Relaxed structures: PdAu

One point defect at a time was put into PdAu: Pd vacancy; Au vacancy; O interstitial. The perfect cell has 36 atoms. Its lattice was held, and the atoms relaxed.

A neutral Pd vacancy in PdAu (C2/m), 36-atom cell, relaxed in r2SCAN:
35
Lattice="-5.578 4.2992 4.8054 -5.578 -4.2992 4.8054 8.5315 0 4.8014" pbc="T T T"
Pd -1.742 0 3.011
Au 0.404 -1.405 4.109
Au 0.404 1.405 4.109
Au -4.307 -2.883 4.201
Au -4.307 0 4.171
Au 5.115 0 4.172
Au -4.307 2.883 4.201
Au -2.151 -1.442 5.44
Au 2.548 0 5.428
Au -2.151 1.442 5.44
Pd -0.017 -2.868 6.591
Pd -4.712 -1.444 6.598
Pd 4.694 -1.435 6.595
Pd -0.01 0 6.579
Pd -4.712 1.444 6.598
Pd 4.694 1.435 6.595
Pd -0.017 2.868 6.591
Pd -2.622 -2.878 7.808
Pd -7.315 -1.441 7.818
Pd 2.092 -1.439 7.819
Pd -2.612 0 7.808
Pd -7.315 1.441 7.818
Pd 2.092 1.439 7.819
Pd -2.622 2.878 7.808
Au -0.472 -1.433 8.97
Au -5.186 0 8.967
Au -0.472 1.433 8.97
Au -3.033 -1.436 10.239
Au 1.678 0 10.249
Au -3.033 1.436 10.239
Au 1.72 -2.892 10.274
Au -7.776 0 10.265
Au 1.72 2.892 10.274
Pd -0.891 0 11.414
Pd -3.483 0 12.63

A neutral Pd vacancy in PdAu (C2/m), 36-atom cell, relaxed in PBEsol:
35
Lattice="-5.5262 4.2481 4.7694 -5.5262 -4.2481 4.7694 8.453 0 4.7663" pbc="T T T"
Pd -1.725 0 2.984
Au 0.401 -1.39 4.084
Au -4.266 0 4.146
Au 5.068 0 4.146
Au 0.401 1.39 4.084
Au -4.268 -2.848 4.175
Au -4.268 2.848 4.175
Au -2.129 -1.424 5.394
Au 2.525 0 5.382
Au -2.129 1.424 5.394
Pd -0.017 -2.833 6.547
Pd -0.009 0 6.537
Pd -0.017 2.833 6.547
Pd -4.667 -1.426 6.554
Pd 4.65 -1.419 6.553
Pd -4.667 1.426 6.554
Pd 4.65 1.419 6.553
Pd -2.597 -2.845 7.744
Pd -2.586 0 7.745
Pd -2.597 2.845 7.744
Pd -7.247 -1.423 7.755
Pd 2.074 -1.421 7.756
Pd -7.247 1.423 7.755
Pd 2.074 1.421 7.756
Au -0.467 -1.417 8.91
Au -5.138 0 8.906
Au -0.467 1.417 8.91
Au 1.703 -2.855 10.193
Au -3.005 -1.419 10.157
Au -7.699 0 10.182
Au 1.663 0 10.169
Au -3.005 1.419 10.157
Au 1.703 2.855 10.193
Pd -0.884 0 11.334
Pd -3.449 0 12.531

A neutral Au vacancy in PdAu (C2/m), 36-atom cell, relaxed in r2SCAN:
35
Lattice="-5.578 4.2992 4.8054 -5.578 -4.2992 4.8054 8.5315 0 4.8014" pbc="T T T"
Pd 0.901 0 1.794
Pd -1.736 0 3.023
Au -4.257 -2.896 4.205
Au 0.394 -1.443 4.168
Au -4.293 0 4.181
Au 5.103 0 4.164
Au 0.394 1.443 4.168
Au -4.257 2.896 4.205
Au -2.149 -1.497 5.437
Au 2.55 0 5.432
Au -2.149 1.497 5.437
Pd -0.042 -2.893 6.587
Pd -4.707 -1.44 6.606
Pd 4.688 -1.439 6.607
Pd -0.028 0 6.587
Pd -4.707 1.44 6.606
Pd 4.688 1.439 6.607
Pd -0.042 2.893 6.587
Pd -2.603 -2.898 7.772
Pd -7.322 -1.416 7.828
Pd 2.093 -1.439 7.811
Pd -2.618 0 7.792
Pd -7.322 1.416 7.828
Pd 2.093 1.439 7.811
Pd -2.603 2.898 7.772
Au -0.48 -1.437 8.966
Au -5.246 0 8.998
Au -0.48 1.437 8.966
Au 1.688 -2.869 10.249
Au -3.036 -1.429 10.23
Au 1.68 0 10.244
Au -3.036 1.429 10.23
Au 1.688 2.869 10.249
Pd -0.886 0 11.416
Pd -3.476 0 12.619

A neutral Au vacancy in PdAu (C2/m), 36-atom cell, relaxed in PBEsol:
35
Lattice="-5.5262 4.2481 4.7694 -5.5262 -4.2481 4.7694 8.453 0 4.7663" pbc="T T T"
Pd 0.889 0 1.784
Pd -1.718 0 2.995
Au 0.392 -1.424 4.141
Au 5.056 0 4.138
Au 0.392 1.424 4.141
Au -4.219 -2.859 4.178
Au -4.254 0 4.155
Au -4.219 2.859 4.178
Au -2.128 -1.475 5.391
Au 2.529 0 5.385
Au -2.128 1.475 5.391
Pd -0.041 -2.857 6.543
Pd -0.025 0 6.544
Pd -0.041 2.857 6.543
Pd -4.665 -1.423 6.563
Pd 4.645 -1.422 6.563
Pd -4.665 1.423 6.563
Pd 4.645 1.422 6.563
Pd -2.578 -2.863 7.707
Pd 2.075 -1.422 7.748
Pd -2.593 0 7.73
Pd 2.075 1.422 7.748
Pd -2.578 2.863 7.707
Pd -7.254 -1.4 7.766
Pd -7.254 1.4 7.766
Au -0.475 -1.42 8.904
Au -5.197 0 8.937
Au -0.475 1.42 8.904
Au -3.007 -1.413 10.148
Au -3.007 1.413 10.148
Au 1.673 -2.834 10.168
Au 1.664 0 10.164
Au 1.673 2.834 10.168
Pd -0.878 0 11.336
Pd -3.443 0 12.52

A neutral O interstitial in PdAu (C2/m), 36-atom cell, relaxed in r2SCAN:
37
Lattice="-5.578 4.2992 4.8054 -5.578 -4.2992 4.8054 8.5315 0 4.8014" pbc="T T T"
Pd 0.852 -0.002 1.795
Pd -1.728 -0.004 3.007
Au 0.379 -1.471 4.094
Au -4.357 -2.874 4.173
Au -4.255 -0.018 4.22
Au 5.088 -0.006 4.181
Au 0.404 1.425 4.156
Au -4.255 2.869 4.22
Au -2.205 -1.477 5.4
Au 2.551 -0.019 5.419
Au -2.126 1.425 5.439
Pd -0.082 -0.206 6.486
Pd -0.082 3.057 6.486
Pd -0.077 -2.874 6.569
Pd -4.726 -1.447 6.601
Pd -4.712 1.425 6.573
Pd 4.753 1.425 6.603
Pd 4.639 -1.393 6.683
O 0.434 1.425 7.44
Pd -2.619 -2.874 7.812
Pd -7.306 -1.445 7.812
Pd 2.054 -1.419 7.834
Pd -2.617 -0.01 7.805
Pd -7.359 1.425 7.783
Pd 2.352 1.425 7.818
Pd -2.617 2.861 7.805
Au -5.199 0.023 8.9
Au -0.49 -1.443 8.986
Au -0.654 1.425 9.278
Au 1.674 -2.874 10.238
Au -3.027 -1.43 10.224
Au -7.783 0.029 10.205
Au 1.664 -0.003 10.248
Au 1.664 2.854 10.248
Au -3.141 1.425 10.307
Pd -0.939 -0.056 11.488
Pd -3.524 -0.029 12.639

A neutral O interstitial in PdAu (C2/m), 36-atom cell, relaxed in PBEsol:
37
Lattice="-5.5262 4.2481 4.7694 -5.5262 -4.2481 4.7694 8.453 0 4.7663" pbc="T T T"
Pd 0.843 -0.001 1.786
Pd -1.712 -0.004 2.98
Au -4.315 -2.84 4.149
Au 0.377 -1.452 4.068
Au 0.4 1.409 4.131
Au -4.219 -0.017 4.192
Au 5.041 -0.007 4.152
Au -4.219 2.834 4.192
Au -2.183 -1.457 5.356
Au 2.529 -0.017 5.375
Au -2.105 1.409 5.395
Pd -0.075 -0.204 6.438
Pd -0.075 3.021 6.438
Pd -0.075 -2.84 6.529
Pd -4.668 1.408 6.53
Pd -4.683 -1.43 6.556
Pd 4.598 -1.379 6.638
Pd 4.707 1.408 6.556
O 0.421 1.409 7.395
Pd -2.595 -2.84 7.747
Pd -7.239 -1.427 7.75
Pd -2.59 -0.008 7.744
Pd -7.29 1.408 7.722
Pd -2.59 2.825 7.744
Pd 2.04 -1.405 7.772
Pd 2.324 1.408 7.755
Au -5.149 0.021 8.838
Au -0.485 -1.424 8.922
Au -0.645 1.408 9.205
Au -2.997 -1.414 10.144
Au -7.71 0.026 10.126
Au 1.657 -2.84 10.159
Au 1.648 -0.002 10.166
Au -3.111 1.409 10.226
Au 1.648 2.819 10.166
Pd -0.929 -0.052 11.407
Pd -3.487 -0.026 12.541
